Relaxed structures: GeTe

In GeTe, a fraction x of the Te atoms was replaced by Se. Every composition used one cell of 16 atoms with 8 of these sites, and the atoms and the lattice relaxed.

GeTe (R-3m), relaxed in rVV10:
{"group": "R-3m", "cell": {"a": 4.129, "c": 24.415}, "sites": [["Ge", "6c", 0, 0, 0.1253], ["Te", "6c", 0, 0, 0.3975]]}

Ge2TeSe (P2/m), relaxed in rVV10:
{"group": "P2/m", "cell": {"a": 6.886, "b": 4.0, "c": 8.476, "beta": 107.58}, "sites": [["Ge", "2m", 0.1145, 0, 0.3714], ["Ge", "2n", 0.3753, 0.5, 0.6313], ["Se", "2n", 0.1063, 0.5, 0.7914], ["Te", "2m", 0.3815, 0, 0.1781]]}

GeSe (R-3m), relaxed in rVV10:
{"group": "R-3m", "cell": {"a": 3.859, "c": 23.539}, "sites": [["Ge", "6c", 0, 0, 0.1208], ["Se", "6c", 0, 0, 0.3964]]}
